Relaxed structures: IrRhCoAl3

In IrRhCoAl3, one Ir atom in 4 was replaced by Ag or Pt. All runs used one cell of 24 atoms, in which the atoms and the lattice relaxed.

IrRhCoAl3 (P4mm), spin-polarized, relaxed in optPBE-vdW (VASP):
{"group": "P4mm", "cell": {"a": 2.974, "c": 8.859}, "sites": [["Al", "1a", 0, 0, 0.3314], ["Al", "1a", 0, 0, 0.68], ["Al", "1a", 0, 0, 0.9883], ["Co", "1b", 0.5, 0.5, 0.8343], ["Ir", "1b", 0.5, 0.5, 0.505], ["Rh", "1b", 0.5, 0.5, 0.1609]]}

IrRhCoAl3 (P4mm), spin-polarized, relaxed in HSE06 (our DFT code) (doubtful):
{"group": "P4mm", "cell": {"a": 2.933, "c": 8.927}, "sites": [["Al", "1a", 0, 0, 0.3319], ["Al", "1a", 0, 0, 0.6775], ["Al", "1a", 0, 0, 0.99], ["Co", "1b", 0.5, 0.5, 0.8345], ["Ir", "1b", 0.5, 0.5, 0.5029], ["Rh", "1b", 0.5, 0.5, 0.1631]]}

Ag substituting for Ir in IrRhCoAl3 (P4mm), 1 in 4, spin-polarized, relaxed in r2SCAN (our DFT code):
{"group": "I4mm", "cell": {"a": 5.905, "c": 17.764}, "sites": [["Ag", "2a", 0, 0, 0.4966], ["Al", "8c", 0.2446, 0.2446, 0.9078], ["Al", "8c", 0.2452, 0.2452, 0.0863], ["Al", "8c", 0.25, 0.25, 0.256], ["Co", "2a", 0, 0, 0.3333], ["Co", "2a", 0, 0, 0.8316], ["Co", "4b", 0, 0.5, 0.3331], ["Ir", "2a", 0, 0, 0.9978], ["Ir", "4b", 0, 0.5, 0.4983], ["Rh", "2a", 0, 0, 0.1705], ["Rh", "2a", 0, 0, 0.6683], ["Rh", "4b", 0, 0.5, 0.1694]]}

Ag substituting for Ir in IrRhCoAl3 (P4mm), 1 in 4, spin-polarized, relaxed in PBEsol (our DFT code):
{"group": "I4mm", "cell": {"a": 5.892, "c": 17.693}, "sites": [["Ag", "2a", 0, 0, 0.4965], ["Al", "8c", 0.2452, 0.2452, 0.908], ["Al", "8c", 0.246, 0.246, 0.0862], ["Al", "8c", 0.25, 0.25, 0.2558], ["Co", "2a", 0, 0, 0.3331], ["Co", "2a", 0, 0, 0.8319], ["Co", "4b", 0, 0.5, 0.3331], ["Ir", "2a", 0, 0, 0.9978], ["Ir", "4b", 0, 0.5, 0.4981], ["Rh", "2a", 0, 0, 0.1703], ["Rh", "2a", 0, 0, 0.669], ["Rh", "4b", 0, 0.5, 0.1695]]}

Ag substituting for Ir in IrRhCoAl3 (P4mm), 1 in 4, spin-polarized, relaxed in optPBE-vdW (VASP):
{"group": "I4mm", "cell": {"a": 5.964, "c": 17.906}, "sites": [["Ag", "2a", 0, 0, 0.4963], ["Al", "8c", 0.2447, 0.2447, 0.9078], ["Al", "8c", 0.2455, 0.2455, 0.0864], ["Al", "8c", 0.25, 0.25, 0.2559], ["Co", "2a", 0, 0, 0.3334], ["Co", "2a", 0, 0, 0.8316], ["Co", "4b", 0, 0.5, 0.333], ["Ir", "2a", 0, 0, 0.9977], ["Ir", "4b", 0, 0.5, 0.4981], ["Rh", "2a", 0, 0, 0.1706], ["Rh", "2a", 0, 0, 0.6686], ["Rh", "4b", 0, 0.5, 0.1697]]}

Ag substituting for Ir in IrRhCoAl3 (P4mm), 1 in 4, spin-polarized, relaxed in HSE06 (our DFT code) (doubtful):
{"group": "I4mm", "cell": {"a": 5.905, "c": 17.905}, "sites": [["Ag", "2a", 0, 0, 0.4978], ["Al", "8c", 0.2421, 0.2421, 0.9085], ["Al", "8c", 0.2443, 0.2443, 0.0866], ["Al", "8c", 0.2497, 0.2497, 0.7551], ["Co", "2a", 0, 0, 0.3339], ["Co", "2a", 0, 0, 0.8306], ["Co", "4b", 0, 0.5, 0.3329], ["Ir", "2a", 0, 0, 0.9991], ["Ir", "4b", 0, 0.5, 0.4994], ["Rh", "2a", 0, 0, 0.1703], ["Rh", "2a", 0, 0, 0.6663], ["Rh", "4b", 0, 0.5, 0.1683]]}

Pt substituting for Ir in IrRhCoAl3 (P4mm), 1 in 4, spin-polarized, relaxed in r2SCAN (our DFT code):
{"group": "I4mm", "cell": {"a": 5.889, "c": 17.69}, "sites": [["Al", "8c", 0.2472, 0.2472, 0.9087], ["Al", "8c", 0.2474, 0.2474, 0.0853], ["Al", "8c", 0.2497, 0.2497, 0.2561], ["Co", "2a", 0, 0, 0.3335], ["Co", "2a", 0, 0, 0.832], ["Co", "4b", 0, 0.5, 0.3331], ["Ir", "2a", 0, 0, 0.9976], ["Ir", "4b", 0, 0.5, 0.4978], ["Pt", "2a", 0, 0, 0.4978], ["Rh", "2a", 0, 0, 0.1698], ["Rh", "2a", 0, 0, 0.6687], ["Rh", "4b", 0, 0.5, 0.1692]]}

Pt substituting for Ir in IrRhCoAl3 (P4mm), 1 in 4, spin-polarized, relaxed in PBEsol (our DFT code):
{"group": "I4mm", "cell": {"a": 5.885, "c": 17.573}, "sites": [["Al", "8c", 0.2475, 0.2475, 0.9087], ["Al", "8c", 0.2477, 0.2477, 0.0854], ["Al", "8c", 0.25, 0.25, 0.2559], ["Co", "2a", 0, 0, 0.3335], ["Co", "2a", 0, 0, 0.8321], ["Co", "4b", 0, 0.5, 0.3332], ["Ir", "2a", 0, 0, 0.9976], ["Ir", "4b", 0, 0.5, 0.4977], ["Pt", "2a", 0, 0, 0.4973], ["Rh", "2a", 0, 0, 0.1701], ["Rh", "2a", 0, 0, 0.6687], ["Rh", "4b", 0, 0.5, 0.1693]]}

Pt substituting for Ir in IrRhCoAl3 (P4mm), 1 in 4, spin-polarized, relaxed in optPBE-vdW (VASP):
{"group": "I4mm", "cell": {"a": 5.957, "c": 17.778}, "sites": [["Al", "8c", 0.2474, 0.2474, 0.9087], ["Al", "8c", 0.2476, 0.2476, 0.0854], ["Al", "8c", 0.25, 0.25, 0.2559], ["Co", "2a", 0, 0, 0.3335], ["Co", "2a", 0, 0, 0.8321], ["Co", "4b", 0, 0.5, 0.3331], ["Ir", "2a", 0, 0, 0.9976], ["Ir", "4b", 0, 0.5, 0.4977], ["Pt", "2a", 0, 0, 0.4972], ["Rh", "2a", 0, 0, 0.1702], ["Rh", "2a", 0, 0, 0.6688], ["Rh", "4b", 0, 0.5, 0.1693]]}

Pt substituting for Ir in IrRhCoAl3 (P4mm), 1 in 4, spin-polarized, relaxed in HSE06 (our DFT code) (doubtful):
{"group": "I4mm", "cell": {"a": 5.865, "c": 17.927}, "sites": [["Al", "8c", 0.2464, 0.2464, 0.9096], ["Al", "8c", 0.2471, 0.2471, 0.0855], ["Al", "8c", 0.2497, 0.2497, 0.2552], ["Co", "2a", 0, 0, 0.3334], ["Co", "2a", 0, 0, 0.8316], ["Co", "4b", 0, 0.5, 0.3329], ["Ir", "2a", 0, 0, 0.9986], ["Ir", "4b", 0, 0.5, 0.4987], ["Pt", "2a", 0, 0, 0.4988], ["Rh", "2a", 0, 0, 0.1691], ["Rh", "2a", 0, 0, 0.6676], ["Rh", "4b", 0, 0.5, 0.1683]]}
